Relaxed structures: Ca2AuN

Films of Ca2AuN with (110) faces were cut to different thicknesses. Each has the bulk's composition, and bare surfaces. The in-plane lattice was held at the bulk's, and all atoms relaxed.

The (110) surface of Ca2AuN (Cmcm), 3.4 Å film, relaxed in r2SCAN (VASP):
8
Lattice="4.9292 0 0 0 9.2654 0 0 0 15.709" pbc="T T F"
Ca 1.232 1.059 6.264
Au 3.697 8.961 7.209
N 1.232 2.796 7.441
Ca 1.232 5.045 7.645
Ca 3.697 2.887 8.064
N 3.697 5.136 8.268
Au 1.232 8.236 8.5
Ca 3.697 6.873 9.445

The (110) surface of Ca2AuN (Cmcm), 3.4 Å film, relaxed in PBEsol (Quantum ESPRESSO):
8
Lattice="4.8808 0 0 0 9.1737 0 0 0 15.709" pbc="T T F"
Ca 1.22 1.069 6.281
Au 3.661 8.893 7.283
N 1.22 2.777 7.468
Ca 1.22 5.003 7.617
Ca 3.661 2.85 8.092
N 3.661 5.077 8.241
Au 1.22 8.134 8.426
Ca 3.661 6.785 9.428

The (110) surface of Ca2AuN (Cmcm), 6.8 Å film, relaxed in r2SCAN (VASP):
16
Lattice="4.9292 0 0 0 9.2654 0 0 0 19.1293" pbc="T T F"
Ca 1.232 1.241 6.794
Ca 1.232 4.829 6.978
N 3.697 4.985 7.274
Au 3.697 9.257 7.937
Au 1.232 7.803 8.178
N 1.232 2.78 8.353
Ca 3.697 3.12 8.55
Ca 3.697 6.31 9.058
Ca 1.232 0.956 10.071
Ca 1.232 4.145 10.579
N 3.697 4.485 10.777
Au 3.697 8.728 10.951
Au 1.232 7.273 11.192
N 1.232 2.28 11.856
Ca 3.697 2.437 12.152
Ca 3.697 6.024 12.335

The (110) surface of Ca2AuN (Cmcm), 6.8 Å film, relaxed in PBEsol (Quantum ESPRESSO):
16
Lattice="4.8808 0 0 0 9.1737 0 0 0 19.1293" pbc="T T F"
Ca 1.22 1.23 6.81
Ca 1.22 4.782 7.013
N 3.661 4.928 7.313
Au 3.661 9.155 8
Au 1.22 7.747 8.201
N 1.22 2.759 8.348
Ca 3.661 3.078 8.566
Ca 3.661 6.241 9.08
Ca 1.22 0.952 10.049
Ca 1.22 4.116 10.563
N 3.661 4.434 10.782
Au 3.661 8.62 10.928
Au 1.22 7.212 11.129
N 1.22 2.266 11.816
Ca 3.661 2.411 12.116
Ca 3.661 5.963 12.319

The (110) surface of Ca2AuN (Cmcm), 10.3 Å film, relaxed in r2SCAN (VASP):
24
Lattice="4.9292 0 0 0 9.2654 0 0 0 22.5496" pbc="T T F"
Ca 1.232 1.149 6.792
Ca 1.232 4.845 6.927
N 3.697 5.033 7.243
Au 3.697 9.228 8.073
Au 1.232 7.744 8.211
N 1.232 2.736 8.309
Ca 3.697 3.114 8.447
Ca 3.697 6.297 9.123
Ca 1.232 0.899 10.028
Ca 1.232 4.065 10.441
N 3.697 4.397 10.61
Au 1.232 7.177 11.255
Au 3.697 8.687 11.295
N 1.232 2.201 11.94
Ca 3.697 2.533 12.109
Ca 3.697 5.7 12.521
Ca 1.232 0.302 13.427
Ca 1.232 3.485 14.103
N 3.697 3.863 14.241
Au 3.697 8.12 14.338
Au 1.232 6.636 14.477
N 1.232 1.566 15.307
Ca 3.697 1.754 15.622
Ca 3.697 5.45 15.758

The (110) surface of Ca2AuN (Cmcm), 10.3 Å film, relaxed in PBEsol (Quantum ESPRESSO):
24
Lattice="4.8808 0 0 0 9.1737 0 0 0 22.5496" pbc="T T F"
Ca 1.22 1.084 6.861
Ca 1.22 4.765 6.975
N 3.661 4.947 7.294
N 1.22 2.689 8.328
Au 1.22 7.656 8.323
Au 3.661 9.115 8.272
Ca 3.661 3.049 8.481
Ca 3.661 6.204 9.146
Ca 1.22 0.903 10.055
Ca 1.22 4.035 10.441
N 3.661 4.329 10.613
Au 1.22 7.121 11.271
Au 3.661 8.586 11.278
N 1.22 2.204 11.936
Ca 3.661 2.498 12.109
Ca 3.661 5.63 12.494
Ca 1.22 0.329 13.404
Ca 1.22 3.484 14.068
N 3.661 3.844 14.221
Au 3.661 8.051 14.227
Au 1.22 6.592 14.278
N 1.22 1.586 15.255
Ca 3.661 1.768 15.575
Ca 3.661 5.449 15.688
